Relaxed structures: Pd2CuSn

Biaxial strain was applied to Pd2CuSn in the (010) plane. Positive strain is tensile. Indices refer to the conventional cell of the ordered crystal (Fmmm). On the tetragonal axes of the simpler crystal in which Cu and Sn aren't told apart, (010) is of the type {100}. The atoms and the rest of the lattice relaxed, so that the only stress is the imposed one.

Pd2CuSn (I4/mmm), relaxed in PBEsol (our DFT code):
{"group": "I4/mmm", "cell": {"a": 4.022, "c": 7.434}, "sites": [["Cu", "2a", 0, 0, 0], ["Pd", "4d", 0, 0.5, 0.25], ["Sn", "2b", 0, 0, 0.5]]}

Pd2CuSn (I4/mmm), relaxed in r2SCAN+SOC (our DFT code):
{"group": "I4/mmm", "cell": {"a": 4.064, "c": 7.422}, "sites": [["Cu", "2a", 0, 0, 0], ["Pd", "4d", 0, 0.5, 0.25], ["Sn", "2b", 0, 0, 0.5]]}

Pd2CuSn (I4/mmm), relaxed in TM (VASP):
{"group": "I4/mmm", "cell": {"a": 4.024, "c": 7.452}, "sites": [["Cu", "2a", 0, 0, 0], ["Pd", "4d", 0, 0.5, 0.25], ["Sn", "2b", 0, 0, 0.5]]}

Pd2CuSn (I4/mmm), -1.5% biaxial strain in the (010) plane, relaxed in r2SCAN (our DFT code):
{"group": "Fmmm", "cell": {"a": 5.668, "b": 5.908, "c": 7.293}, "sites": [["Cu", "4a", 0, 0, 0], ["Pd", "8f", 0.25, 0.25, 0.25], ["Sn", "4b", 0, 0, 0.5]]}

Pd2CuSn (I4/mmm), -1.5% biaxial strain in the (010) plane, relaxed in PBEsol (our DFT code):
{"group": "Fmmm", "cell": {"a": 5.603, "b": 5.821, "c": 7.323}, "sites": [["Cu", "4a", 0, 0, 0], ["Pd", "8f", 0.25, 0.25, 0.25], ["Sn", "4b", 0, 0, 0.5]]}

Pd2CuSn (I4/mmm), -1.5% biaxial strain in the (010) plane, relaxed in r2SCAN+SOC (our DFT code):
{"group": "Fmmm", "cell": {"a": 5.66, "b": 5.898, "c": 7.31}, "sites": [["Cu", "4a", 0, 0, 0], ["Pd", "8f", 0.25, 0.25, 0.25], ["Sn", "4b", 0, 0, 0.5]]}

Pd2CuSn (I4/mmm), -1.5% biaxial strain in the (010) plane, relaxed in TM (VASP):
{"group": "Fmmm", "cell": {"a": 5.607, "b": 5.815, "c": 7.337}, "sites": [["Cu", "4a", 0, 0, 0], ["Pd", "8f", 0.25, 0.25, 0.25], ["Sn", "4b", 0, 0, 0.5]]}

Pd2CuSn (I4/mmm), -1.5% biaxial strain in the (010) plane, relaxed in HSE06 (our DFT code):
{"group": "Fmmm", "cell": {"a": 5.68, "b": 5.922, "c": 7.294}, "sites": [["Cu", "4a", 0, 0, 0], ["Pd", "8f", 0.25, 0.25, 0.25], ["Sn", "4b", 0, 0, 0.5]]}

Pd2CuSn (I4/mmm), -3% biaxial strain in the (010) plane, relaxed in r2SCAN (our DFT code):
{"group": "Fmmm", "cell": {"a": 5.582, "b": 6.058, "c": 7.182}, "sites": [["Cu", "4a", 0, 0, 0], ["Pd", "8f", 0.25, 0.25, 0.25], ["Sn", "4b", 0, 0, 0.5]]}

Pd2CuSn (I4/mmm), -3% biaxial strain in the (010) plane, relaxed in PBEsol (our DFT code):
{"group": "Fmmm", "cell": {"a": 5.518, "b": 5.98, "c": 7.211}, "sites": [["Cu", "4a", 0, 0, 0], ["Pd", "8f", 0.25, 0.25, 0.25], ["Sn", "4b", 0, 0, 0.5]]}

Pd2CuSn (I4/mmm), -3% biaxial strain in the (010) plane, relaxed in r2SCAN+SOC (our DFT code):
{"group": "Fmmm", "cell": {"a": 5.574, "b": 6.049, "c": 7.199}, "sites": [["Cu", "4a", 0, 0, 0], ["Pd", "8f", 0.25, 0.25, 0.25], ["Sn", "4b", 0, 0, 0.5]]}

Pd2CuSn (I4/mmm), -3% biaxial strain in the (010) plane, relaxed in TM (VASP):
{"group": "Fmmm", "cell": {"a": 5.522, "b": 5.971, "c": 7.225}, "sites": [["Cu", "4a", 0, 0, 0], ["Pd", "8f", 0.25, 0.25, 0.25], ["Sn", "4b", 0, 0, 0.5]]}

Pd2CuSn (I4/mmm), -3% biaxial strain in the (010) plane, relaxed in HSE06 (our DFT code):
{"group": "Fmmm", "cell": {"a": 5.594, "b": 6.094, "c": 7.183}, "sites": [["Cu", "4a", 0, 0, 0], ["Pd", "8f", 0.25, 0.25, 0.25], ["Sn", "4b", 0, 0, 0.5]]}

Pd2CuSn (I4/mmm), -4.5% biaxial strain in the (010) plane, relaxed in r2SCAN (our DFT code):
{"group": "Fmmm", "cell": {"a": 5.496, "b": 6.234, "c": 7.071}, "sites": [["Cu", "4a", 0, 0, 0], ["Pd", "8f", 0.25, 0.25, 0.25], ["Sn", "4b", 0, 0, 0.5]]}

Pd2CuSn (I4/mmm), -4.5% biaxial strain in the (010) plane, relaxed in PBEsol (our DFT code):
{"group": "Fmmm", "cell": {"a": 5.432, "b": 6.142, "c": 7.1}, "sites": [["Cu", "4a", 0, 0, 0], ["Pd", "8f", 0.25, 0.25, 0.25], ["Sn", "4b", 0, 0, 0.5]]}

Pd2CuSn (I4/mmm), -4.5% biaxial strain in the (010) plane, relaxed in r2SCAN+SOC (our DFT code):
{"group": "Fmmm", "cell": {"a": 5.488, "b": 6.221, "c": 7.088}, "sites": [["Cu", "4a", 0, 0, 0], ["Pd", "8f", 0.25, 0.25, 0.25], ["Sn", "4b", 0, 0, 0.5]]}

Pd2CuSn (I4/mmm), -4.5% biaxial strain in the (010) plane, relaxed in TM (VASP):
{"group": "Fmmm", "cell": {"a": 5.437, "b": 6.127, "c": 7.113}, "sites": [["Cu", "4a", 0, 0, 0], ["Pd", "8f", 0.25, 0.25, 0.25], ["Sn", "4b", 0, 0, 0.5]]}

Pd2CuSn (I4/mmm), -4.5% biaxial strain in the (010) plane, relaxed in HSE06 (our DFT code):
{"group": "Fmmm", "cell": {"a": 5.507, "b": 6.251, "c": 7.072}, "sites": [["Cu", "4a", 0, 0, 0], ["Pd", "8f", 0.25, 0.25, 0.25], ["Sn", "4b", 0, 0, 0.5]]}

Pd2CuSn (I4/mmm), -4.5% biaxial strain in the (010) plane, other dimensions held, relaxed in r2SCAN (our DFT code):
{"group": "Fmmm", "cell": {"a": 5.496, "b": 5.755, "c": 7.071}, "sites": [["Cu", "4a", 0, 0, 0], ["Pd", "8f", 0.25, 0.25, 0.25], ["Sn", "4b", 0, 0, 0.5]]}

Pd2CuSn (I4/mmm), -4.5% biaxial strain in the (010) plane, other dimensions held, relaxed in PBEsol (our DFT code):
{"group": "Fmmm", "cell": {"a": 5.432, "b": 5.689, "c": 7.1}, "sites": [["Cu", "4a", 0, 0, 0], ["Pd", "8f", 0.25, 0.25, 0.25], ["Sn", "4b", 0, 0, 0.5]]}

Pd2CuSn (I4/mmm), -4.5% biaxial strain in the (010) plane, other dimensions held, relaxed in r2SCAN+SOC (our DFT code):
{"group": "Fmmm", "cell": {"a": 5.488, "b": 5.747, "c": 7.088}, "sites": [["Cu", "4a", 0, 0, 0], ["Pd", "8f", 0.25, 0.25, 0.25], ["Sn", "4b", 0, 0, 0.5]]}

Pd2CuSn (I4/mmm), -4.5% biaxial strain in the (010) plane, other dimensions held, relaxed in TM (VASP):
{"group": "Fmmm", "cell": {"a": 5.437, "b": 5.693, "c": 7.113}, "sites": [["Cu", "4a", 0, 0, 0], ["Pd", "8f", 0.25, 0.25, 0.25], ["Sn", "4b", 0, 0, 0.5]]}

Pd2CuSn (I4/mmm), -4.5% biaxial strain in the (010) plane, other dimensions held, relaxed in HSE06 (our DFT code):
{"group": "Fmmm", "cell": {"a": 5.507, "b": 5.767, "c": 7.072}, "sites": [["Cu", "4a", 0, 0, 0], ["Pd", "8f", 0.25, 0.25, 0.25], ["Sn", "4b", 0, 0, 0.5]]}
